Computed properties of TiCoAl2 (Pmn21)

This crystal was built from TiNiAl2 (Pmn21; itself made from TiSi by substitution) by replacing Ni by Co.

PBEsol: plane-wave DFT (VASP), gave the structure
PET-OMat-S: machine-learned potential, relaxed for itself

Computing times, on virtual CPUs of a shared server
Method | k-points | One run
PBEsol (VASP) | 10×8×7 | 3.7 min on 1 CPU
PET-OMat-S | n/a | under 1 s on 1 CPU
One run is the wall time to compute the 8-atom cell from scratch, at fixed geometry with those k-points, plus any analysis of its bands, orbitals and charges, which differs between methods.

A machine-learned potential finds that this structure, once disturbed, distorts and gains at least 29 meV per atom. The density of states is a broadened average over interpolated bands, and can be 20% or more from the value at the Fermi level itself. The properties listed below are for a state with no moment on Co.

Orthorhombic, Pmn21 (No. 31), with a = 4.249 Å, b = 4.714 Å, c = 5.429 Å
Al 2a (0, 0.147, 0.882), 2a (0, 0.690, 0.625)
Ti 2a (0, 0.664, 0.123)
Co 2a (0, 0.184, 0.370)

Method | Formation energy (eV/atom) | Volume per atom (Å³) | Bulk modulus (GPa) | Density of states at E_F (states/eV per atom)
PBEsol | −0.412 | 13.59 | n/a | 0.59
PET-OMat-S | −0.398 | 14.07 | 127 | n/a

It has no band gap in PBEsol, and the states at the Fermi level are mainly Co d and Ti d. The force field EAM has no result, as it relaxes the parent to another structure.

At 0 K, PET-OMat-S finds it unstable, with imaginary vibration in a supercell of 64 atoms (down to 77i cm⁻¹).